Computed properties of Sc4CuIn3 (P4/mmm)

Sc4CuIn3 was built from Sc4PdIn3 (P4/mmm) by replacing Pd by Cu.

Method
The geometry is from r2SCAN (our DFT code, 500 eV cutoff) under symmetry constraints. Values from the hybrid HSE06 (our DFT code) and PBEsol (our DFT code) follow a separate relaxation.

Computing times, on virtual CPUs of a shared AMD EPYC server
Method | k-points | One run
r2SCAN (our DFT code) | 12×12×3 | 2.4 min on 1 CPU
r2SCAN (VASP) | 12×12×3 | not given
PBEsol (our DFT code) | 12×12×3 | 1.9 min on 1 CPU
r2SCAN (our DFT code, second run) | 12×12×3 | 1.8 min on 1 CPU
HSE06 (our DFT code) | 10×10×3 | 76 s on 12 CPUs
One run is the wall time to compute the 8-atom cell from scratch, at fixed geometry with those k-points, plus any analysis of its bands, orbitals and charges, which differs between methods.

r2SCAN tends to overstate a metal's moments. HSE06 tends to make a metal's bands too wide and its moments too large, so a GGA is often nearer to measurement. The density of states is a broadened average over interpolated bands, and can be 20% or more from the value at the Fermi level itself. The spins were started parallel, and another order may lie lower.

Structure
The crystal is tetragonal (P4/mmm). Its primitive cell in JSON:
{"lattice_angstrom": [[3.2713, 0.0, 0.0], [0.0, 3.2713, 0.0], [0.0, 0.0, 15.6961]], "species": ["Sc", "Sc", "Sc", "Sc", "Cu", "In", "In", "In"], "fractional": [[0.0, 0.0, 0.1002], [0.0, 0.0, 0.8998], [0.0, 0.0, 0.3662], [0.0, 0.0, 0.6338], [0.5, 0.5, 0.0], [0.5, 0.5, 0.5], [0.5, 0.5, 0.2326], [0.5, 0.5, 0.7674]]}

Properties
Property | Method and value
Formation energy (eV/atom) | r2SCAN gives −0.499, HSE06 gives −0.475, PBEsol gives −0.449
Spin moment per atom (μB) | r2SCAN gives 0.12, HSE06 gives 0.12, PBEsol gives 0.05
Volume per atom (Å³) | r2SCAN gives 21.00, HSE06 gives 21.19, PBEsol gives 20.36
Density of states at E_F (states/eV per atom) | r2SCAN gives 0.61, HSE06 gives 0.44, PBEsol gives 0.80

It has no band gap in r2SCAN, and the states at the Fermi level are mainly Sc d. It has none in HSE06 either. In VASP, r2SCAN gives a spin moment per atom of 0.00 μB and a density of states at E_F of 0.71 states/eV per atom.

Stability
At 0 K, the machine-learned potential SevenNet-l3i5 finds it unstable, with imaginary vibration in a supercell of 32 atoms (down to 37i cm⁻¹).